Relaxed structures: ZnTe

Films of ZnTe with (10-10) faces were cut to different thicknesses. Each has the bulk's composition, and bare surfaces. The in-plane lattice was held at the bulk's, and all atoms relaxed.

The (10-10) surface of ZnTe (P63mc), 3.7 Å film, relaxed in PBEsol (GPAW):
4
Lattice="4.2694 0 0 0 7.0287 0 0 0 14.2325" pbc="T T F"
Te 2.135 4.556 6.179
Zn 0 3.351 6.954
Zn 2.135 6.866 7.278
Te 0 1.042 8.054

The (10-10) surface of ZnTe (P63mc), 7.4 Å film, relaxed in PBEsol (GPAW):
8
Lattice="4.2694 0 0 0 7.0287 0 0 0 17.9299" pbc="T T F"
Te 2.135 4.369 6.255
Zn 2.135 6.723 7.145
Zn 0 3.717 7.61
Te 0 1.005 7.778
Te 0 4.52 10.152
Zn 0 0.203 10.32
Zn 2.135 3.208 10.785
Te 2.135 0.855 11.675

The (10-10) surface of ZnTe (P63mc), 11.1 Å film, relaxed in PBEsol (GPAW):
12
Lattice="4.2694 0 0 0 7.0287 0 0 0 21.6274" pbc="T T F"
Te 2.135 4.327 6.264
Zn 2.135 6.686 7.13
Zn 0 3.685 7.625
Te 0 0.977 7.756
Te 0 4.464 10.149
Zn 0 0.068 10.247
Zn 2.135 3.583 11.38
Te 2.135 0.95 11.479
Te 2.135 4.491 13.872
Zn 2.135 0.171 14.002
Zn 0 3.171 14.498
Te 0 0.813 15.364

The (10-10) surface of ZnTe (P63mc), 14.8 Å film, relaxed in PBEsol (GPAW):
16
Lattice="4.2694 0 0 0 7.0287 0 0 0 25.3248" pbc="T T F"
Te 2.135 4.307 6.267
Zn 2.135 6.668 7.123
Zn 0 3.671 7.632
Te 0 0.961 7.744
Zn 0 0.043 10.23
Te 0 4.443 10.157
Zn 2.135 3.569 11.396
Te 2.135 0.939 11.455
Zn 2.135 0.054 13.929
Te 2.135 4.453 13.87
Zn 0 3.557 15.095
Te 0 0.929 15.167
Te 0 4.475 17.581
Zn 0 0.157 17.693
Zn 2.135 3.154 18.202
Te 2.135 0.793 19.058
